Relaxed structures: Fe7Pt

In Fe7Pt, every Pt atom was replaced by Co or Pd. Each began in the structure of Fe7Pt, and the atoms and the lattice relaxed within its symmetry.

Fe7Pt (Pmmm), spin-polarized, relaxed in PBEsol (VASP):
{"group": "Pmmm", "cell": {"a": 2.851, "b": 4.092, "c": 8.084}, "sites": [["Fe", "1b", 0.5, 0, 0], ["Fe", "1d", 0.5, 0, 0.5], ["Fe", "1g", 0, 0.5, 0.5], ["Fe", "2q", 0, 0, 0.2531], ["Fe", "2t", 0.5, 0.5, 0.2638], ["Pt", "1e", 0, 0.5, 0]]}

Fe7Pt (Pmmm), spin-polarized, relaxed in rVV10 (our DFT code):
{"group": "Pmmm", "cell": {"a": 2.911, "b": 4.172, "c": 8.251}, "sites": [["Fe", "1b", 0.5, 0, 0], ["Fe", "1d", 0.5, 0, 0.5], ["Fe", "1g", 0, 0.5, 0.5], ["Fe", "2q", 0, 0, 0.2533], ["Fe", "2t", 0.5, 0.5, 0.2639], ["Pt", "1e", 0, 0.5, 0]]}

Fe7Co (Pmmm), spin-polarized, relaxed in PBEsol (VASP):
{"group": "Pmmm", "cell": {"a": 2.79, "b": 3.948, "c": 7.922}, "sites": [["Co", "1e", 0, 0.5, 0], ["Fe", "1b", 0.5, 0, 0], ["Fe", "1d", 0.5, 0, 0.5], ["Fe", "1g", 0, 0.5, 0.5], ["Fe", "2q", 0, 0, 0.25], ["Fe", "2t", 0.5, 0.5, 0.2492]]}

Fe7Co (Pmmm), spin-polarized, relaxed in rVV10 (our DFT code):
{"group": "Pmmm", "cell": {"a": 2.844, "b": 4.024, "c": 8.078}, "sites": [["Co", "1e", 0, 0.5, 0], ["Fe", "1b", 0.5, 0, 0], ["Fe", "1d", 0.5, 0, 0.5], ["Fe", "1g", 0, 0.5, 0.5], ["Fe", "2q", 0, 0, 0.2501], ["Fe", "2t", 0.5, 0.5, 0.2491]]}

Fe7Pd (Pmmm), spin-polarized, relaxed in rVV10 (our DFT code):
{"group": "Pmmm", "cell": {"a": 2.918, "b": 4.147, "c": 8.222}, "sites": [["Fe", "1b", 0.5, 0, 0], ["Fe", "1d", 0.5, 0, 0.5], ["Fe", "1g", 0, 0.5, 0.5], ["Fe", "2q", 0, 0, 0.2525], ["Fe", "2t", 0.5, 0.5, 0.2634], ["Pd", "1e", 0, 0.5, 0]]}

Fe7Pd (Pmmm), spin-polarized, relaxed in r2SCAN (our DFT code):
{"group": "Pmmm", "cell": {"a": 2.926, "b": 4.126, "c": 8.156}, "sites": [["Fe", "1b", 0.5, 0, 0], ["Fe", "1d", 0.5, 0, 0.5], ["Fe", "1g", 0, 0.5, 0.5], ["Fe", "2q", 0, 0, 0.2525], ["Fe", "2t", 0.5, 0.5, 0.2614], ["Pd", "1e", 0, 0.5, 0]]}

Fe7Co (Pmmm), held on the lattice of Fe7Pt, spin-polarized, relaxed in PBEsol (VASP):
{"group": "Pmmm", "cell": {"a": 2.851, "b": 4.092, "c": 8.084}, "sites": [["Co", "1e", 0, 0.5, 0], ["Fe", "1b", 0.5, 0, 0], ["Fe", "1d", 0.5, 0, 0.5], ["Fe", "1g", 0, 0.5, 0.5], ["Fe", "2q", 0, 0, 0.2503], ["Fe", "2t", 0.5, 0.5, 0.2483]]}

Fe7Co (Pmmm), held on the lattice of Fe7Pt, spin-polarized, relaxed in rVV10 (our DFT code):
{"group": "Pmmm", "cell": {"a": 2.911, "b": 4.172, "c": 8.251}, "sites": [["Co", "1e", 0, 0.5, 0], ["Fe", "1b", 0.5, 0, 0], ["Fe", "1d", 0.5, 0, 0.5], ["Fe", "1g", 0, 0.5, 0.5], ["Fe", "2q", 0, 0, 0.2505], ["Fe", "2t", 0.5, 0.5, 0.2481]]}

Fe7Co (Pmmm), held on the lattice of Fe7Pt, spin-polarized, relaxed in r2SCAN (our DFT code):
{"group": "Pmmm", "cell": {"a": 2.905, "b": 4.156, "c": 8.192}, "sites": [["Co", "1e", 0, 0.5, 0], ["Fe", "1b", 0.5, 0, 0], ["Fe", "1d", 0.5, 0, 0.5], ["Fe", "1g", 0, 0.5, 0.5], ["Fe", "2q", 0, 0, 0.2523], ["Fe", "2t", 0.5, 0.5, 0.2451]]}
